Orthorhombic NaCu3Cr2F12 from first principles

The starting structure is that of LiCu5F12 (Cmmm), with the Cu on one of its sites replaced by Cr, and Li replaced by Na.

Method
VASP relaxed the atoms and the lattice in PBE+U, with PBE PAW potentials (F, Na_pv, Cr_pv, Cu), a 520 eV cutoff, Gaussian smearing of 0.05 eV, U = 3.7 eV on Cr d and 5×5×3 k-points along the computed cell's own vectors. r2SCAN was run once at that geometry, with no U, from the same starting spins. Its potential for Cr has the 3p shell in the core. The spins are collinear and spin–orbit coupling is left out, so no moment has an orbital part. An atom's moment is the part within a sphere round it, so the atoms' moments needn't add up to the cell's. In a test, such moments on V to Ni lay typically 0.2 to 0.4 μB from measured ordered moments. In a test, a search of spin orders like the one below ended with antiparallel spins for three in four known antiferromagnets, and with parallel ones for seven in eight ferromagnets.

Computing times, on virtual CPUs of a shared server
Method | k-points | Work | Runs | Total CPU time
PBE+U (VASP) | 5×5×3 | 1 cell of 18 atoms, relaxed | 8 | 4.6 h
r2SCAN (VASP) | 5×5×3 | 1 cell of 18 atoms, fixed geometry | 1 | 4.1 h
A total includes any relaxation, mostly from another method's geometry, and further runs for band edges, spin states, other properties or references, whose cells and meshes can differ.

In a metal, r2SCAN tends to overstate moments. The PBE+U formation energy is against the pure elements, each relaxed by the same method but with no U on Cr. It includes the fitted corrections of Wang et al. (2021) that the Materials Project uses: −0.462 eV for each F and −1.999 eV for each Cr. In a test on known compounds, such values lay typically 0.05 eV per atom from measured enthalpies, and over 0.18 in one case of ten. It doesn't show whether the crystal is stable against other compounds.

Results
Net spin moment of the 18-atom cell: PBE+U gives 4.00 μB, r2SCAN gives 4.00 μB
Formation energy: PBE+U gives −2.433 eV/atom
Volume: PBE+U gives 12.83 Å³ per atom

In PBE+U the state given has antiparallel spins that don't cancel, and no gap or one of under 0.1 eV. Its spins started with sizes of 4 μB on Cr and 1 μB on Cu. The crystal was first relaxed from a start with parallel spins, and two other patterns of signs were then tried at that geometry. The lower lay 12 meV per atom of Cr or Cu below the first state, so it was relaxed in its turn and is the one given. The first had parallel spins, with a net moment of 8.00 μB for this cell. An order that wasn't tried may lie lower. The relaxation kept the symmetry of the atoms and their starting spins. Any distortions of under 0.02 Å were then averaged out.

Structure
The crystal is orthorhombic (Cmmm). Its 18-atom cell in POSCAR format:
NaCu3Cr2F12
1.0
3.6214 -3.3554 0
3.6214 3.3554 0
0 0 9.5038
F Na Cr Cu
12 1 2 3
Direct
0.1748 0.1748 0.5
0.1881 0.1881 0.1972
0.1881 0.1881 0.8028
0.7007 0.2993 0.3366
0.7007 0.2993 0.6634
0.6804 0.3196 0
0.3196 0.6804 0
0.2993 0.7007 0.3366
0.2993 0.7007 0.6634
0.8119 0.8119 0.1972
0.8119 0.8119 0.8028
0.8252 0.8252 0.5
0 0 0
0 0 0.335
0 0 0.665
0.5 0.5 0.1636
0.5 0.5 0.5
0.5 0.5 0.8364

Spin moments in μB, in the same order of atoms:
PBE+U: 0.00 0.00 0.00 −0.05 −0.05 −0.10 −0.10 −0.05 −0.05 0.00 0.00 0.00 0.00 2.94 2.94 −0.59 −0.46 −0.59
r2SCAN: 0.01 0.02 0.02 −0.04 −0.04 −0.09 −0.09 −0.04 −0.04 0.02 0.02 0.01 0.00 2.90 2.90 −0.62 −0.46 −0.62